Relaxed structures: Zr3S2Se4

Sheets with different numbers of layers were taken from layered Zr3S2Se4, stacked as in the bulk. Each sheet stands free in vacuum, and its atoms and in-plane lattice relaxed.

Zr3S2Se4 (C2/m), relaxed in r2SCAN+D3(BJ):
{"group": "C2/m", "cell": {"a": 13.873, "b": 3.748, "c": 8.88, "beta": 105.19}, "sites": [["S", "4i", 0.1317, 0, 0.0324], ["Se", "4i", 0.0246, 0.5, 0.3091], ["Se", "4i", 0.1925, 0, 0.6428], ["Zr", "2b", 0, 0.5, 0], ["Zr", "4i", 0.1664, 0, 0.3289]]}

Zr3S2Se4 (C2/m), relaxed in rVV10:
{"group": "C2/m", "cell": {"a": 13.909, "b": 3.783, "c": 8.916, "beta": 104.67}, "sites": [["S", "4i", 0.1326, 0, 0.0305], ["Se", "4i", 0.0234, 0.5, 0.3109], ["Se", "4i", 0.1906, 0, 0.6443], ["Zr", "2b", 0, 0.5, 0], ["Zr", "4i", 0.1669, 0, 0.3277]]}

A sheet of Zr3S2Se4 (C2/m), 1 layer, relaxed in r2SCAN+D3(BJ):
9
Lattice="9.9271 -0.0025 0 -0.7109 3.6917 0 0 0 16.2268" pbc="T T F"
Se 7.458 1.436 6.505
Se 3.883 2.662 6.545
S 1.064 0.205 6.721
Zr 3.163 0.609 8.114
Zr -0.355 1.846 8.113
Zr 6.053 3.08 8.113
S 8.152 3.484 9.506
Se 5.333 1.027 9.682
Se 1.758 2.253 9.721

A sheet of Zr3S2Se4 (C2/m), 1 layer, relaxed in rVV10:
9
Lattice="10.0033 -0.0032 0 -0.7166 3.7212 0 0 0 16.2268" pbc="T T F"
Se 7.513 1.447 6.479
Se 3.918 2.684 6.515
S 1.069 0.206 6.703
Zr 3.185 0.613 8.105
Zr -0.358 1.861 8.113
Zr 6.102 3.105 8.122
S 8.217 3.512 9.524
Se 5.369 1.034 9.712
Se 1.774 2.271 9.747

A sheet of Zr3S2Se4 (C2/m), 2 layers, relaxed in r2SCAN+D3(BJ):
18
Lattice="9.9176 -0.0021 0 -0.7101 3.6873 0 0 0 22.3356" pbc="T T F"
Se 7.447 1.434 6.505
Se 3.88 2.659 6.526
S 1.041 0.201 6.719
Zr 3.151 0.607 8.088
Zr 9.55 1.839 8.122
Zr 6.041 3.075 8.113
S 8.131 3.478 9.522
Se 5.314 1.023 9.67
Se 1.758 2.251 9.7
Se 3.856 2.655 12.636
Se 1.01 0.194 12.666
S 7.4 1.425 12.814
Zr 3.172 0.611 14.248
Zr 9.491 1.828 14.223
Zr 5.981 3.064 14.213
S 5.283 1.017 15.616
Se 1.734 2.246 15.809
Se 8.085 3.469 15.831

A sheet of Zr3S2Se4 (C2/m), 2 layers, relaxed in rVV10:
18
Lattice="9.9999 -0.0027 0 -0.7162 3.7191 0 0 0 22.3356" pbc="T T F"
Se 7.508 1.446 6.479
Se 3.92 2.683 6.496
S 1.047 0.202 6.702
Zr 3.176 0.612 8.075
Zr 9.629 1.854 8.122
Zr 6.096 3.102 8.124
S 8.203 3.508 9.545
Se 5.356 1.031 9.702
Se 1.777 2.271 9.725
Se 1.021 0.197 12.633
Se 3.884 2.676 12.61
S 7.457 1.436 12.791
Zr 9.564 1.842 14.212
Zr 6.031 3.09 14.213
Zr 3.2 0.616 14.26
S 5.329 1.026 15.634
Se 1.74 2.264 15.84
Se 8.152 3.498 15.856

A sheet of Zr3S2Se4 (C2/m), 3 layers, relaxed in r2SCAN+D3(BJ):
27
Lattice="9.9141 -0.002 0 -0.7098 3.6858 0 0 0 28.4444" pbc="T T F"
Se 7.444 1.434 6.506
Se 3.879 2.658 6.527
S 1.04 0.2 6.72
Zr 3.15 0.607 8.089
Zr 9.546 1.838 8.123
Zr 6.038 3.074 8.115
S 8.128 3.477 9.524
Se 5.312 1.023 9.673
Se 1.758 2.25 9.7
Se 1.008 0.194 12.65
Se 3.851 2.653 12.635
S 7.376 1.421 12.814
Zr 3.165 0.61 14.245
Zr 9.478 1.825 14.199
Zr 5.967 3.06 14.222
S 5.267 1.014 15.63
Se 1.721 2.243 15.795
Se 8.083 3.468 15.809
Se 0.972 0.187 18.744
Se 7.332 1.412 18.772
S 3.806 2.644 18.921
Zr 3.097 0.596 20.321
Zr 5.896 3.047 20.33
Zr 9.493 1.828 20.356
S 1.689 2.237 21.725
Se 5.2 1.001 21.938
Se 8.055 3.462 21.918

A sheet of Zr3S2Se4 (C2/m), 3 layers, relaxed in rVV10:
27
Lattice="10.001 -0.0023 0 -0.7162 3.7187 0 0 0 28.4444" pbc="T T F"
Se 7.511 1.446 6.493
Se 3.924 2.684 6.507
S 1.048 0.202 6.714
Zr 3.178 0.612 8.086
Zr 9.632 1.855 8.135
Zr 6.099 3.103 8.138
S 8.205 3.509 9.559
Se 5.357 1.032 9.716
Se 1.78 2.271 9.736
Se 1.022 0.197 12.617
Se 3.883 2.676 12.61
S 7.437 1.432 12.79
Zr 9.557 1.84 14.184
Zr 6.019 3.087 14.222
Zr 3.197 0.616 14.26
S 5.317 1.024 15.654
Se 1.731 2.262 15.827
Se 8.155 3.499 15.835
Se 0.973 0.187 18.709
Se 7.397 1.425 18.729
S 3.833 2.666 18.885
Zr 3.122 0.601 20.309
Zr 5.94 3.072 20.306
Zr 9.576 1.844 20.359
S 1.705 2.257 21.73
Se 8.114 3.491 21.937
Se 5.244 1.01 21.952
